Relaxed structures: In2AsSb

In In2AsSb, a fraction x of the As atoms was replaced by P. Every composition used one cell of 8 atoms with 2 of these sites, and the atoms and the lattice relaxed.

In2AsSb (Cm), relaxed in r2SCAN (our DFT code):
{"group": "Cm", "cell": {"a": 14.838, "b": 4.479, "c": 7.763, "beta": 100.1}, "sites": [["As", "2a", 0.19, 0, 0.0702], ["As", "2a", 0.4367, 0.5, 0.3064], ["In", "2a", 0.0077, 0, 0.0144], ["In", "2a", 0.2449, 0, 0.764], ["In", "2a", 0.2549, 0.5, 0.2385], ["In", "2a", 0.4923, 0, 0.4842], ["Sb", "2a", 0.1853, 0.5, 0.5564], ["Sb", "2a", 0.4382, 0, 0.816]]}

In2AsSb (Cm), relaxed in PBEsol (our DFT code):
{"group": "Cm", "cell": {"a": 14.763, "b": 4.459, "c": 7.725, "beta": 100.11}, "sites": [["As", "2a", 0.1899, 0, 0.0704], ["As", "2a", 0.4369, 0.5, 0.3066], ["In", "2a", 0.0076, 0, 0.0142], ["In", "2a", 0.2448, 0, 0.764], ["In", "2a", 0.255, 0.5, 0.2384], ["In", "2a", 0.4923, 0, 0.4843], ["Sb", "2a", 0.1854, 0.5, 0.5562], ["Sb", "2a", 0.4381, 0, 0.8158]]}

In2AsSb (Cm), relaxed in WC (GPAW):
{"group": "Cm", "cell": {"a": 14.744, "b": 4.453, "c": 7.714, "beta": 100.11}, "sites": [["As", "2a", 0.1899, 0, 0.0702], ["As", "2a", 0.4369, 0.5, 0.3067], ["In", "2a", 0.0075, 0, 0.014], ["In", "2a", 0.2449, 0, 0.7636], ["In", "2a", 0.2549, 0.5, 0.2386], ["In", "2a", 0.4924, 0, 0.4847], ["Sb", "2a", 0.1854, 0.5, 0.5563], ["Sb", "2a", 0.438, 0, 0.8158]]}

In2AsSb (Cm), relaxed in BEEF-vdW (VASP):
{"group": "Cm", "cell": {"a": 15.13, "b": 4.571, "c": 7.921, "beta": 100.09}, "sites": [["As", "2a", 0.1899, 0, 0.0699], ["As", "2a", 0.4369, 0.5, 0.3066], ["In", "2a", 0.0074, 0, 0.0139], ["In", "2a", 0.2448, 0, 0.7637], ["In", "2a", 0.255, 0.5, 0.2386], ["In", "2a", 0.4925, 0, 0.4848], ["Sb", "2a", 0.1855, 0.5, 0.5565], ["Sb", "2a", 0.438, 0, 0.816]]}

In2AsSb (Cm), relaxed in vdW-DF-cx (SIESTA):
{"group": "Cm", "cell": {"a": 14.907, "b": 4.503, "c": 7.8, "beta": 100.12}, "sites": [["As", "2a", 0.1899, 0, 0.07], ["As", "2a", 0.437, 0.5, 0.3071], ["In", "2a", 0.0074, 0, 0.0138], ["In", "2a", 0.2448, 0, 0.7631], ["In", "2a", 0.255, 0.5, 0.2385], ["In", "2a", 0.4926, 0, 0.4855], ["Sb", "2a", 0.1854, 0.5, 0.5559], ["Sb", "2a", 0.4379, 0, 0.8161]]}

In4AsPSb2 (Cm), relaxed in r2SCAN (our DFT code):
{"group": "Cm", "cell": {"a": 14.698, "b": 4.442, "c": 7.697, "beta": 100.1}, "sites": [["As", "2a", 0.1905, 0, 0.0732], ["In", "2a", 0.0063, 0, 0.0205], ["In", "2a", 0.2435, 0, 0.764], ["In", "2a", 0.2594, 0.5, 0.2394], ["In", "2a", 0.4903, 0, 0.4771], ["P", "2a", 0.4371, 0.5, 0.3071], ["Sb", "2a", 0.1846, 0.5, 0.5535], ["Sb", "2a", 0.4382, 0, 0.8152]]}

In4AsPSb2 (Cm), relaxed in WC (GPAW):
{"group": "Cm", "cell": {"a": 14.61, "b": 4.412, "c": 7.652, "beta": 100.1}, "sites": [["As", "2a", 0.1903, 0, 0.0733], ["In", "2a", 0.006, 0, 0.0206], ["In", "2a", 0.2435, 0, 0.7639], ["In", "2a", 0.2597, 0.5, 0.2396], ["In", "2a", 0.4904, 0, 0.4771], ["P", "2a", 0.4374, 0.5, 0.3075], ["Sb", "2a", 0.1847, 0.5, 0.5531], ["Sb", "2a", 0.438, 0, 0.8148]]}

In4AsPSb2 (Cm), relaxed in BEEF-vdW (VASP):
{"group": "Cm", "cell": {"a": 14.97, "b": 4.522, "c": 7.847, "beta": 100.08}, "sites": [["As", "2a", 0.1904, 0, 0.0735], ["In", "2a", 0.0058, 0, 0.0208], ["In", "2a", 0.2433, 0, 0.7643], ["In", "2a", 0.2602, 0.5, 0.2399], ["In", "2a", 0.4904, 0, 0.4765], ["P", "2a", 0.4373, 0.5, 0.3069], ["Sb", "2a", 0.1848, 0.5, 0.5533], ["Sb", "2a", 0.4379, 0, 0.8148]]}

In4AsPSb2 (Cm), relaxed in vdW-DF-cx (SIESTA):
{"group": "Cm", "cell": {"a": 14.772, "b": 4.462, "c": 7.737, "beta": 100.12}, "sites": [["As", "2a", 0.1903, 0, 0.0729], ["In", "2a", 0.0059, 0, 0.0203], ["In", "2a", 0.2434, 0, 0.7633], ["In", "2a", 0.2596, 0.5, 0.2393], ["In", "2a", 0.4906, 0, 0.4784], ["P", "2a", 0.4375, 0.5, 0.3079], ["Sb", "2a", 0.1848, 0.5, 0.5527], ["Sb", "2a", 0.4379, 0, 0.8152]]}

In2PSb (Cm), relaxed in r2SCAN (our DFT code):
{"group": "Cm", "cell": {"a": 14.566, "b": 4.403, "c": 7.636, "beta": 100.11}, "sites": [["In", "2a", 0.0113, 0, 0.0211], ["In", "2a", 0.2426, 0, 0.7706], ["In", "2a", 0.2569, 0.5, 0.2334], ["In", "2a", 0.4886, 0, 0.4762], ["P", "2a", 0.1913, 0, 0.074], ["P", "2a", 0.4362, 0.5, 0.3034], ["Sb", "2a", 0.1844, 0.5, 0.5541], ["Sb", "2a", 0.4387, 0, 0.8171]]}

In2PSb (Cm), relaxed in vdW-DF-cx (SIESTA):
{"group": "Cm", "cell": {"a": 14.636, "b": 4.422, "c": 7.673, "beta": 100.12}, "sites": [["In", "2a", 0.0111, 0, 0.021], ["In", "2a", 0.2423, 0, 0.7698], ["In", "2a", 0.2572, 0.5, 0.2332], ["In", "2a", 0.4888, 0, 0.4776], ["P", "2a", 0.1912, 0, 0.0739], ["P", "2a", 0.4365, 0.5, 0.304], ["Sb", "2a", 0.1845, 0.5, 0.5531], ["Sb", "2a", 0.4384, 0, 0.8174]]}
